Relaxed structures: Cs2PdCl6

In Cs2PdCl6, a fraction x of the Cs atoms was replaced by Rb. Every composition used one cell of 9 atoms with 2 of these sites, and the atoms and the lattice relaxed.

CsRbPdCl6 (F-43m), relaxed in LDA (SIESTA):
{"group": "F-43m", "cell": {"a": 9.689}, "sites": [["Cl", "24f", 0, 0, 0.2391], ["Cs", "4c", 0.25, 0.25, 0.25], ["Pd", "4a", 0, 0, 0], ["Rb", "4d", 0.25, 0.25, 0.75]]}

Rb2PdCl6 (Fm-3m), relaxed in PBEsol (Quantum ESPRESSO):
{"group": "Fm-3m", "cell": {"a": 9.852}, "sites": [["Cl", "24e", 0, 0, 0.2355], ["Pd", "4a", 0, 0, 0], ["Rb", "8c", 0.25, 0.25, 0.25]]}

Rb2PdCl6 (Fm-3m), relaxed in LDA (SIESTA):
{"group": "Fm-3m", "cell": {"a": 9.542}, "sites": [["Cl", "24e", 0, 0, 0.2423], ["Pd", "4a", 0, 0, 0], ["Rb", "8c", 0.25, 0.25, 0.25]]}
